Crystal record: Zn2InVAs4 (I-4)

Zn2InVAs4 was built from Cd2InVAs4 (I-4; itself made from CdSiAs2 by substitution) by replacing Cd by Zn.

We optimised the atoms and lattice with plane-wave PBE in VASP, keeping the symmetry. For comparison we relaxed it with the machine-learned potential PET-OMAD-S.

Computing times, on virtual CPUs of a shared server
Method | k-points | One run
PBE (VASP) | 8×8×8 | 5.4 min on 2 CPUs
PET-OMAD-S | n/a | under 1 s on 1 CPU
One run is the wall time to compute the 8-atom cell from scratch, at fixed geometry with those k-points, plus any analysis of its bands, orbitals and charges, which differs between methods.

Formation energy (eV/atom): PBE gives −0.072, PET-OMAD-S gives −0.020
Volume per atom (Å³): PBE gives 24.41, PET-OMAD-S gives 23.30
Bulk modulus (GPa): PET-OMAD-S gives 65

It has no band gap in PBE.

At 0 K, PET-OMAD-S finds no imaginary vibration in a supercell of 64 atoms.

The crystal is tetragonal (I-4). Its primitive cell in fractional coordinates:
a, b, c = 7.056, 7.056, 7.056 Å; α, β, γ = 131.09°, 131.09°, 71.67°
V 0.25 0.75 0.5
As 0.6179 0.0898 0.9792
As 0.9102 0.8894 0.5281
As 0.3613 0.3821 0.4719
As 0.1106 0.6387 0.0208
Zn 0.75 0.25 0.5
Zn 0 0 0
In 0.5 0.5 0

V has 4 As at 2.38 Å; Zn has 4 As at 2.49 to 2.52 Å; In has 4 As at 2.68 Å.